Relaxed structures: AuO2

The crystal structure of AuO2 was changed from Fmmm (form 1) to Fmmm (form 2) or R-3m. The composition was held, and the atoms and the lattice relaxed within each structure's symmetry.

AuO2 (Fmmm), started as Fmmm (form 1), unstable to distortion according to a learned potential, relaxed in optB88-vdW (SIESTA):
{"group": "Fmmm", "cell": {"a": 3.102, "b": 6.505, "c": 9.354}, "sites": [["Au", "4b", 0, 0, 0.5], ["O", "8i", 0, 0, 0.1354]]}

AuO2 (R-3m), unstable to distortion according to a learned potential, relaxed in rev-vdW-DF2 (VASP):
{"group": "R-3m", "cell": {"a": 3.347, "c": 11.743}, "sites": [["Au", "3a", 0, 0, 0], ["O", "6c", 0, 0, 0.2601]]}

AuO2 (R-3m), unstable to distortion according to a learned potential, relaxed in optB88-vdW (SIESTA):
{"group": "R-3m", "cell": {"a": 3.375, "c": 11.638}, "sites": [["Au", "3a", 0, 0, 0], ["O", "6c", 0, 0, 0.2559]]}
